Y2ZnGeN4 (I-4)

This crystal was built from Sc2ZnGeN4 (I-4; itself made from InAlN2 by substitution) by replacing Sc by Y.

Method
Our DFT code relaxed the cell in HSE06, with our DFT code's soft PAW datasets, plane waves to 420 eV, Gaussian smearing of 0.02 eV. A copy was also relaxed with r2SCAN (our DFT code), the machine-learned potential PET-OMAD-S and r2SCAN+D3(BJ)-ATM (our DFT code).

Computing times, on virtual CPUs of a shared AMD EPYC server
Method | k-points | One run
HSE06 (our DFT code) | 7×7×7 | 2.5 min on 4 CPUs
r2SCAN (our DFT code) | 7×7×7 | 53 s on 1 CPU
r2SCAN+D3(BJ)-ATM (our DFT code) | 7×7×7 | 48 s on 1 CPU
TASK (VASP) | 7×7×7 | not given
B1WC (VASP) | 4×4×4 | not given
HSE06+BSE (VASP) | 7×7×7 | not given
PET-OMAD-S | n/a | under 1 s on 1 CPU
One run is the wall time to compute the 8-atom cell from scratch, at fixed geometry with those k-points, plus any analysis of its bands, orbitals and charges, which differs between methods. The time of a method with +BSE in its name includes its semilocal bands and screening, but not the run whose gap it borrows.

Structure
The crystal is tetragonal (I-4). Its primitive cell in extended XYZ format, in Å:
8
Lattice="-1.8674 5.5978 0 -5.9004 -0.0902 0 3.8839 -2.7538 3.4864" pbc="T T T"
N -1.842 3.713 0.084
N -0.23 -2.244 3.403
N -0.857 0.711 1.523
N -4.838 3.328 1.964
Y -2.95 -0.045 1.743
Y -3.884 2.754 0
Zn -0.934 2.799 1.743
Ge 0 0 0

Y has 4 N at 2.24 to 2.26 Å; Zn has 4 N at 2.10 Å; Ge has 4 N at 1.89 Å.

Properties
Property | HSE06 | r2SCAN | PET-OMAD-S | r2SCAN+D3(BJ)-ATM
Band gap (eV) | 3.31 | 2.56 | n/a | 2.60
Formation energy (eV/atom) | −0.802 | −0.910 | −0.873 | −0.947
Volume per atom (Å³) | 14.47 | 14.47 | 14.32 | 14.36
Mean static permittivity | n/a | n/a | n/a | 12.1
Bulk modulus (GPa) | n/a | n/a | 136 | n/a
Harmonic-mean electron mass (m_e) | n/a | 0.427 | n/a | 0.431
Harmonic-mean hole mass (m_e) | n/a | 2.09 | n/a | 2.04

In HSE06 the gap is indirect. Excitons were added by the Bethe-Salpeter equation (HSE06+BSE, in VASP), on r2SCAN bands moved rigidly to the gap of HSE06. The equation's k-mesh and limited bands can put its refractive index 5% off, or 10% near the absorption edge. HSE06's gap is often 1 to 3 eV too narrow in a wide-gap crystal, and about 1 eV in a thin film, which puts the excitons too low by as much, and an index up to 15% too high. In HSE06+BSE, the mean refractive index at 589 nm is 2.61.

Stability
At 0 K, HSE06 finds no imaginary vibration at the zone centre.